Relaxed structures: In5GaS8

A uniaxial stress strained In5GaS8 along [110]. Positive strain is tensile. The atoms and the rest of the lattice relaxed, so that the only stress is the imposed one.

In5GaS8 (I-4), relaxed in r2SCAN+D3(BJ)-ATM:
{"group": "I-4", "cell": {"a": 9.067, "c": 7.836}, "sites": [["Ga", "2d", 0, 0.5, 0.75], ["In", "2a", 0, 0, 0], ["In", "8g", 0.2166, 0.2499, 0.38], ["S", "8g", 0.0356, 0.2642, 0.6415], ["S", "8g", 0.0385, 0.2511, 0.1183]]}

In5GaS8 (I-4), relaxed in HSE06:
{"group": "I-4", "cell": {"a": 9.116, "c": 7.896}, "sites": [["Ga", "2d", 0, 0.5, 0.75], ["In", "2a", 0, 0, 0], ["In", "8g", 0.215, 0.2501, 0.3799], ["S", "8g", 0.0337, 0.267, 0.6392], ["S", "8g", 0.0371, 0.2476, 0.1199]]}

In5GaS8 (I-4), -2% uniaxial strain along [110], relaxed in r2SCAN (doubtful: the cell's symmetry or starting geometry may have kept it from a lower structure):
{"group": "C2", "cell": {"a": 12.633, "b": 7.877, "c": 8.875, "beta": 133.79}, "sites": [["Ga", "2b", 0, 0.7778, 0.5], ["In", "2a", 0, 0.9188, 0], ["In", "4c", 0.1976, 0.3832, 0.9506], ["In", "4c", 0.2365, 0.1278, 0.4992], ["S", "4c", 0.0306, 0.6582, 0.7744], ["S", "4c", 0.0444, 0.104, 0.8107], ["S", "4c", 0.227, 0.3792, 0.6799], ["S", "4c", 0.2363, 0.8742, 0.6941]]}

In5GaS8 (I-4), -2% uniaxial strain along [110], relaxed in PBEsol:
{"group": "C2", "cell": {"a": 12.532, "b": 7.806, "c": 8.778, "beta": 133.98}, "sites": [["Ga", "2b", 0, 0.7907, 0.5], ["In", "2a", 0, 0.9074, 0], ["In", "4c", 0.1936, 0.3807, 0.9443], ["In", "4c", 0.2369, 0.1288, 0.4978], ["S", "4c", 0.0334, 0.6635, 0.78], ["S", "4c", 0.0467, 0.096, 0.8086], ["S", "4c", 0.2203, 0.3816, 0.671], ["S", "4c", 0.2437, 0.8752, 0.7016]]}

In5GaS8 (I-4), -2% uniaxial strain along [110], relaxed in r2SCAN+D3(BJ)-ATM:
{"group": "C2", "cell": {"a": 12.567, "b": 7.829, "c": 8.809, "beta": 133.83}, "sites": [["Ga", "2b", 0, 0.782, 0.5], ["In", "2a", 0, 0.9087, 0], ["In", "4c", 0.1956, 0.3828, 0.9476], ["In", "4c", 0.2352, 0.1288, 0.4966], ["S", "4c", 0.0313, 0.6604, 0.778], ["S", "4c", 0.0459, 0.1016, 0.8121], ["S", "4c", 0.2225, 0.3806, 0.6744], ["S", "4c", 0.239, 0.8754, 0.6972]]}

In5GaS8 (I-4), -2% uniaxial strain along [110], relaxed in HSE06 (doubtful: this method may have relaxed the cell to another structure than the given one):
{"group": "C2", "cell": {"a": 12.633, "b": 7.962, "c": 9.002, "beta": 133.97}, "sites": [["Ga", "2b", 0, 0.7522, 0.5], ["In", "2a", 0, 0.9878, 0], ["In", "4c", 0.2084, 0.3818, 0.9616], ["In", "4c", 0.2462, 0.1222, 0.5289], ["S", "4c", 0.0304, 0.6413, 0.7656], ["S", "4c", 0.0383, 0.1179, 0.7906], ["S", "4c", 0.2339, 0.8617, 0.696], ["S", "4c", 0.2491, 0.38, 0.712]]}

In5GaS8 (I-4), -1% uniaxial strain along [110], relaxed in r2SCAN:
{"group": "C2", "cell": {"a": 12.761, "b": 7.914, "c": 9.062, "beta": 134.56}, "sites": [["Ga", "2b", 0, 0.7512, 0.5], ["In", "2a", 0, 0.9932, 0], ["In", "4c", 0.2143, 0.3808, 0.9661], ["In", "4c", 0.2483, 0.1213, 0.5301], ["S", "4c", 0.0343, 0.6419, 0.7694], ["S", "4c", 0.0394, 0.118, 0.7903], ["S", "4c", 0.2347, 0.8601, 0.6972], ["S", "4c", 0.2485, 0.3807, 0.7103]]}

In5GaS8 (I-4), -1% uniaxial strain along [110], relaxed in PBEsol:
{"group": "C2", "cell": {"a": 12.659, "b": 7.82, "c": 8.989, "beta": 134.58}, "sites": [["Ga", "2b", 0, 0.7522, 0.5], ["In", "2a", 0, 0.9907, 0], ["In", "4c", 0.213, 0.3806, 0.965], ["In", "4c", 0.2483, 0.1215, 0.5307], ["S", "4c", 0.0356, 0.6467, 0.775], ["S", "4c", 0.0407, 0.1134, 0.7879], ["S", "4c", 0.2387, 0.8568, 0.7001], ["S", "4c", 0.2437, 0.3846, 0.7044]]}

In5GaS8 (I-4), -1% uniaxial strain along [110], relaxed in r2SCAN+D3(BJ)-ATM:
{"group": "C2", "cell": {"a": 12.694, "b": 7.862, "c": 9.008, "beta": 134.53}, "sites": [["Ga", "2b", 0, 0.7529, 0.5], ["In", "2a", 0, 0.9893, 0], ["In", "4c", 0.2124, 0.3811, 0.9645], ["In", "4c", 0.248, 0.1214, 0.5296], ["S", "4c", 0.0342, 0.6443, 0.7716], ["S", "4c", 0.0394, 0.116, 0.7891], ["S", "4c", 0.2368, 0.8596, 0.699], ["S", "4c", 0.2455, 0.3815, 0.7071]]}

In5GaS8 (I-4), +1% uniaxial strain along [110], relaxed in r2SCAN:
{"group": "C2", "cell": {"a": 12.863, "b": 7.862, "c": 9.132, "beta": 134.54}, "sites": [["Ga", "2b", 0, 0.2491, 0.5], ["In", "2a", 0, 0.0061, 0], ["In", "4c", 0.2162, 0.6189, 0.9679], ["In", "4c", 0.2484, 0.879, 0.5281], ["S", "4c", 0.0333, 0.3597, 0.7664], ["S", "4c", 0.0386, 0.8804, 0.7915], ["S", "4c", 0.2326, 0.1386, 0.6959], ["S", "4c", 0.249, 0.1208, 0.2867]]}

In5GaS8 (I-4), +1% uniaxial strain along [110], relaxed in PBEsol:
{"group": "C2", "cell": {"a": 12.766, "b": 7.771, "c": 9.066, "beta": 134.58}, "sites": [["Ga", "2b", 0, 0.2487, 0.5], ["In", "2a", 0, 0.0072, 0], ["In", "4c", 0.216, 0.6192, 0.9679], ["In", "4c", 0.2485, 0.8788, 0.5288], ["S", "4c", 0.0348, 0.3557, 0.7716], ["S", "4c", 0.0399, 0.8843, 0.7894], ["S", "4c", 0.2361, 0.1418, 0.6984], ["S", "4c", 0.247, 0.6171, 0.7084]]}

In5GaS8 (I-4), +1% uniaxial strain along [110], relaxed in r2SCAN+D3(BJ)-ATM:
{"group": "C2", "cell": {"a": 12.796, "b": 7.811, "c": 9.082, "beta": 134.53}, "sites": [["Ga", "2b", 0, 0.2483, 0.5], ["In", "2a", 0, 0.0082, 0], ["In", "4c", 0.2152, 0.6187, 0.9672], ["In", "4c", 0.2482, 0.879, 0.5282], ["S", "4c", 0.0334, 0.358, 0.7684], ["S", "4c", 0.0387, 0.8817, 0.7901], ["S", "4c", 0.2344, 0.1393, 0.6975], ["S", "4c", 0.2486, 0.62, 0.711]]}

In5GaS8 (I-4), +2% uniaxial strain along [110], relaxed in r2SCAN:
{"group": "C2", "cell": {"a": 12.836, "b": 7.839, "c": 9.148, "beta": 134.06}, "sites": [["Ga", "2b", 0, 0.2481, 0.5], ["In", "2a", 0, 0.0122, 0], ["In", "4c", 0.2148, 0.6176, 0.968], ["In", "4c", 0.2466, 0.8781, 0.5236], ["S", "4c", 0.031, 0.3599, 0.7632], ["S", "4c", 0.0387, 0.8802, 0.7936], ["S", "4c", 0.2312, 0.1371, 0.6933], ["S", "4c", 0.2486, 0.122, 0.2857]]}

In5GaS8 (I-4), +2% uniaxial strain along [110], relaxed in PBEsol:
{"group": "C2", "cell": {"a": 12.745, "b": 7.747, "c": 9.092, "beta": 134.17}, "sites": [["Ga", "2b", 0, 0.2483, 0.5], ["In", "2a", 0, 0.0123, 0], ["In", "4c", 0.2157, 0.6182, 0.969], ["In", "4c", 0.2469, 0.8781, 0.5248], ["S", "4c", 0.0331, 0.3559, 0.7688], ["S", "4c", 0.0403, 0.8839, 0.7918], ["S", "4c", 0.2347, 0.1402, 0.696], ["S", "4c", 0.2475, 0.6184, 0.7098]]}

In5GaS8 (I-4), +2% uniaxial strain along [110], relaxed in r2SCAN+D3(BJ)-ATM:
{"group": "C2", "cell": {"a": 12.769, "b": 7.788, "c": 9.097, "beta": 134.05}, "sites": [["Ga", "2b", 0, 0.247, 0.5], ["In", "2a", 0, 0.0154, 0], ["In", "4c", 0.2137, 0.6174, 0.9673], ["In", "4c", 0.2463, 0.878, 0.5232], ["S", "4c", 0.0311, 0.3579, 0.7653], ["S", "4c", 0.0388, 0.8817, 0.7925], ["S", "4c", 0.233, 0.1374, 0.6949], ["S", "4c", 0.2487, 0.6214, 0.7117]]}

In5GaS8 (I-4), +2% uniaxial strain along [110], relaxed in HSE06:
{"group": "C2", "cell": {"a": 12.827, "b": 7.873, "c": 9.091, "beta": 133.68}, "sites": [["Ga", "2b", 0, 0.2456, 0.5], ["In", "2a", 0, 0.0157, 0], ["In", "4c", 0.2068, 0.6172, 0.9598], ["In", "4c", 0.2459, 0.878, 0.5234], ["S", "4c", 0.0262, 0.3613, 0.758], ["S", "4c", 0.0346, 0.8795, 0.7907], ["S", "4c", 0.2297, 0.1351, 0.6931], ["S", "4c", 0.2467, 0.1232, 0.2832]]}

In5GaS8 (I-4), +2% uniaxial strain along [110], other dimensions held, relaxed in r2SCAN:
{"group": "C2", "cell": {"a": 12.889, "b": 7.887, "c": 9.206, "beta": 134.43}, "sites": [["Ga", "2b", 0, 0.2495, 0.5], ["In", "2a", 0, 0.0067, 0], ["In", "4c", 0.2172, 0.6185, 0.9695], ["In", "4c", 0.2477, 0.8785, 0.5271], ["S", "4c", 0.0322, 0.3613, 0.7628], ["S", "4c", 0.0388, 0.8791, 0.7941], ["S", "4c", 0.2309, 0.1371, 0.6941], ["S", "4c", 0.2472, 0.1223, 0.2839]]}

In5GaS8 (I-4), +2% uniaxial strain along [110], other dimensions held, relaxed in PBEsol:
{"group": "C2", "cell": {"a": 12.787, "b": 7.795, "c": 9.132, "beta": 134.43}, "sites": [["Ga", "2b", 0, 0.2495, 0.5], ["In", "2a", 0, 0.0074, 0], ["In", "4c", 0.2176, 0.619, 0.9701], ["In", "4c", 0.2478, 0.8784, 0.5269], ["S", "4c", 0.034, 0.3575, 0.7682], ["S", "4c", 0.0403, 0.8829, 0.7922], ["S", "4c", 0.2342, 0.1402, 0.6961], ["S", "4c", 0.249, 0.6187, 0.7112]]}

In5GaS8 (I-4), +2% uniaxial strain along [110], other dimensions held, relaxed in r2SCAN+D3(BJ)-ATM:
{"group": "C2", "cell": {"a": 12.822, "b": 7.837, "c": 9.158, "beta": 134.43}, "sites": [["Ga", "2b", 0, 0.2493, 0.5], ["In", "2a", 0, 0.0077, 0], ["In", "4c", 0.2166, 0.6184, 0.9692], ["In", "4c", 0.2476, 0.8786, 0.5272], ["S", "4c", 0.0324, 0.36, 0.7648], ["S", "4c", 0.0389, 0.8802, 0.7927], ["S", "4c", 0.2326, 0.1379, 0.6957], ["S", "4c", 0.2493, 0.1215, 0.2859]]}

In5GaS8 (I-4), +2% uniaxial strain along [110], other dimensions held, relaxed in HSE06:
{"group": "C2", "cell": {"a": 12.892, "b": 7.898, "c": 9.208, "beta": 134.43}, "sites": [["Ga", "2b", 0, 0.2498, 0.5], ["In", "2a", 0, 0.0058, 0], ["In", "4c", 0.2137, 0.6183, 0.9656], ["In", "4c", 0.2474, 0.8787, 0.5304], ["S", "4c", 0.0296, 0.3626, 0.7594], ["S", "4c", 0.0367, 0.8785, 0.7932], ["S", "4c", 0.2302, 0.1364, 0.6957], ["S", "4c", 0.2456, 0.1227, 0.2805]]}
